Trigonal CrCoSe2 from first principles

This crystal was derived from TiSe (P63/mmc) by replacing 50% of the Ti by Cr in an ordered pattern, then replacing Ti by Co.

PBEsol: plane-wave DFT (our DFT code), gave the structure
r2SCAN: meta-GGA DFT (our DFT code), relaxed for itself

Computing times, on virtual CPUs of a shared AMD EPYC server
Method | k-points | One run
PBEsol (our DFT code) | 6×6×5 | 75 s on 1 CPU
r2SCAN (our DFT code) | 6×6×5 | 69 s on 1 CPU
PBEsol+DMFT (w2dynamics) | 6×6×6 | not given
One run is the wall time to compute the 12-atom cell from scratch, at fixed geometry with those k-points, plus any analysis of its bands, orbitals and charges, which differs between methods. DMFT's k-points and times are for primitive cells, which can have fewer atoms, and one run covers its bands and all the iterations of its loop.

The cell's proportions changed by 26% as it relaxed. The density of states is a broadened average over interpolated bands, and can be 20% or more from the value at the Fermi level itself. Bulk CrCoSe2 was computed with parallel spins. At its relaxed geometry under PBEsol, the lower of two antiparallel starts ends about 20 meV per magnetic atom higher, and no other order was tried.

The crystal is trigonal (P-31m). Its primitive cell in POSCAR format:
CrCoSe2
1.0
0 6.3777 0
-5.5232 -3.1888 0
0 0 5.3828
Cr Co Se
3 3 6
Direct
0 0 0
0.3333 0.6667 0.5
0.6667 0.3333 0.5
0.3333 0.6667 0
0.6667 0.3333 0
0 0 0.5
0.3336 0 0.2461
0.6664 0.6664 0.2461
0 0.3336 0.2461
0 0.6664 0.7539
0.3336 0.3336 0.7539
0.6664 0 0.7539

Property | Method and value
Spin moment per atom (μB) | r2SCAN gives 1.25
Density of states within 0.4 eV of E_F (states/eV per atom) | r2SCAN gives 0.43

Local-orbital BLYP in the program SIESTA disagrees on the density of states within 0.4 eV of E_F, giving 0.72 states/eV per atom. The hybrid HSE06 in our DFT code has no result, as its electronic state failed the program's own checks. The machine-learned potential PET-OMat-S has no result, as it relaxes the crystal to another structure. Dynamical mean-field theory (PBEsol+DMFT in w2dynamics; U = 7.3 eV and J = 0.88 eV on Co d; U = 4.5 eV and J = 0.7 eV on Cr d; a static U of 3 eV on Se p) describes the paramagnet at 600 K. Such results depend on U and J, and some true Mott insulators stay metals. The paramagnet is a bad metal, in which d electrons of Cr scatter too strongly to form quasiparticles, so it has no mass enhancement. It has unscreened d moments of up to 3.3 μB.

At 0 K, PBEsol finds no imaginary vibration at the zone centre.